Relaxed structures: Mg3Pb3S5Se

In Mg3Pb3S5Se, one Pb atom in 12 (site 3 of 3) was replaced by Ga, In or Bi. All runs used one cell of 48 atoms, in which the atoms and the lattice relaxed.

Ga substituting for Pb (site 3 of 3) in Mg3Pb3S5Se (P3m1), 1 in 12, spin-polarized, relaxed in PBEsol (VASP):
{"group": "P3m1", "cell": {"a": 7.812, "c": 19.655}, "sites": [["Ga", "1a", 0, 0, 0.3296], ["Mg", "1b", "1/3", "2/3", 0.1543], ["Mg", "1b", "1/3", "2/3", 0.6714], ["Mg", "1c", "2/3", "1/3", 0.004], ["Mg", "3d", 0.1673, 0.3347, 0.0035], ["Mg", "3d", 0.3316, 0.1658, 0.1495], ["Mg", "3d", 0.3342, 0.1671, 0.6723], ["Pb", "1a", 0, 0, 0.8383], ["Pb", "1c", "2/3", "1/3", 0.5014], ["Pb", "3d", 0.0008, 0.5004, 0.3243], ["Pb", "3d", 0.1659, 0.3318, 0.5076], ["Pb", "3d", 0.5, 0, 0.8384], ["S", "1a", 0, 0, 0.0773], ["S", "1a", 0, 0, 0.6047], ["S", "1b", "1/3", "2/3", 0.4185], ["S", "1b", "1/3", "2/3", 0.9344], ["S", "1c", "2/3", "1/3", 0.7441], ["S", "3d", 0.002, 0.501, 0.0788], ["S", "3d", 0.1671, 0.3342, 0.7439], ["S", "3d", 0.3181, 0.1591, 0.4133], ["S", "3d", 0.3336, 0.1668, 0.9348], ["S", "3d", 0.5018, 0.0035, 0.6026], ["Se", "1c", "2/3", "1/3", 0.2256], ["Se", "3d", 0.1602, 0.3203, 0.2298]]}

In substituting for Pb (site 3 of 3) in Mg3Pb3S5Se (P3m1), 1 in 12, spin-polarized, relaxed in PBEsol (VASP):
{"group": "P3m1", "cell": {"a": 7.833, "c": 19.704}, "sites": [["In", "1a", 0, 0, 0.3251], ["Mg", "1b", "1/3", "2/3", 0.1504], ["Mg", "1b", "1/3", "2/3", 0.6725], ["Mg", "1c", "2/3", "1/3", 0.0028], ["Mg", "3d", 0.1668, 0.3337, 0.0027], ["Mg", "3d", 0.3329, 0.1665, 0.1489], ["Mg", "3d", 0.3339, 0.1669, 0.6729], ["Pb", "1a", 0, 0, 0.8383], ["Pb", "1c", "2/3", "1/3", 0.5051], ["Pb", "3d", 0, 0.5, 0.8384], ["Pb", "3d", 0.0002, 0.5001, 0.3254], ["Pb", "3d", 0.1663, 0.3327, 0.5087], ["S", "1a", 0, 0, 0.077], ["S", "1a", 0, 0, 0.605], ["S", "1b", "1/3", "2/3", 0.4188], ["S", "1b", "1/3", "2/3", 0.9342], ["S", "1c", "2/3", "1/3", 0.7445], ["S", "3d", 0.0008, 0.5004, 0.0777], ["S", "3d", 0.1669, 0.3338, 0.7444], ["S", "3d", 0.3249, 0.1625, 0.4153], ["S", "3d", 0.3335, 0.1667, 0.9343], ["S", "3d", 0.5007, 0.0015, 0.6038], ["Se", "1c", "2/3", "1/3", 0.2258], ["Se", "3d", 0.1637, 0.3274, 0.2277]]}

Bi substituting for Pb (site 3 of 3) in Mg3Pb3S5Se (P3m1), 1 in 12, relaxed in PBEsol (VASP):
{"group": "P3m1", "cell": {"a": 7.802, "c": 19.914}, "sites": [["Bi", "1a", 0, 0, 0.3252], ["Mg", "1b", "1/3", "2/3", 0.1466], ["Mg", "1b", "1/3", "2/3", 0.6746], ["Mg", "1c", "2/3", "1/3", 0.0018], ["Mg", "3d", 0.1664, 0.3327, 0.002], ["Mg", "3d", 0.3323, 0.1662, 0.6745], ["Mg", "3d", 0.3349, 0.1675, 0.1472], ["Pb", "1a", 0, 0, 0.8386], ["Pb", "1c", "2/3", "1/3", 0.5103], ["Pb", "3d", 0.0012, 0.5006, 0.325], ["Pb", "3d", 0.1664, 0.3329, 0.5101], ["Pb", "3d", 0.5, 0.0001, 0.8386], ["S", "1a", 0, 0, 0.0763], ["S", "1a", 0, 0, 0.6072], ["S", "1b", "1/3", "2/3", 0.4196], ["S", "1b", "1/3", "2/3", 0.9344], ["S", "1c", "2/3", "1/3", 0.7446], ["S", "3d", 0.0014, 0.5007, 0.0768], ["S", "3d", 0.1672, 0.3344, 0.7451], ["S", "3d", 0.3255, 0.1627, 0.4145], ["S", "3d", 0.3334, 0.1667, 0.9347], ["S", "3d", 0.5013, 0.0027, 0.6051], ["Se", "1c", "2/3", "1/3", 0.2245], ["Se", "3d", 0.1639, 0.3277, 0.2252]]}
